Crystal record: YScTi4Co2 (P-1)

This crystal was derived from ScTi2Co (P21/m) by making a 2 + 2 superlattice of Sc and Y (010) planes (on the ordered crystal's own axes).

The geometry is from r2SCAN (VASP, 450 eV cutoff) under symmetry constraints. Values from PBEsol (VASP) and the machine-learned potential MACE-MPA-0 follow a separate relaxation.

Computing times, on virtual CPUs of a shared AMD EPYC server
Method | k-points | One run
r2SCAN (VASP) | 6×5×5 | not given
r2SCAN (GPAW) | 6×5×5 | 67 min on 8 CPUs
PBEsol (VASP) | 6×5×5 | not given
MACE-MPA-0 | n/a | under 1 s on 1 CPU
One run is the wall time to compute the 16-atom cell from scratch, at fixed geometry with those k-points, plus any analysis of its bands, orbitals and charges, which differs between methods.

The properties listed below are for a state with no moment on Co. The density of states is a broadened average over interpolated bands, and can be 20% or more from the value at the Fermi level itself. The k-mesh alone can make changes of about 3% in the density of states, so its trend here is hardly resolved.

data_YScTi4Co2
_symmetry_space_group_name_H-M 'P-1'
_symmetry_Int_Tables_number 2
_cell_length_a 5.963
_cell_length_b 6.275
_cell_length_c 7.751
_cell_angle_alpha 90
_cell_angle_beta 79.54
_cell_angle_gamma 89.94
loop_
_atom_site_label
_atom_site_fract_x
_atom_site_fract_y
_atom_site_fract_z
Y1 0.235 0.3748 0.5626
Sc1 0.7589 0.124 0.4499
Ti1 0.0973 0.3663 0.132
Ti2 0.0937 0.8849 0.1347
Ti3 0.5951 0.3704 0.123
Ti4 0.4029 0.1205 0.8776
Co1 0.3162 0.6272 0.2589
Co2 0.3182 0.1228 0.2717

Property | r2SCAN | PBEsol | MACE-MPA-0
Formation energy (eV/atom) | −0.088 | −0.164 | −0.146
Volume per atom (Å³) | 17.82 | 17.10 | 17.60
Bulk modulus (GPa) | n/a | n/a | 84
Density of states within 0.4 eV of E_F (states/eV per atom) | 1.19 | 1.24 | n/a

It has no band gap in r2SCAN.

At 0 K, MACE-MPA-0 finds no imaginary vibration in a supercell of 64 atoms.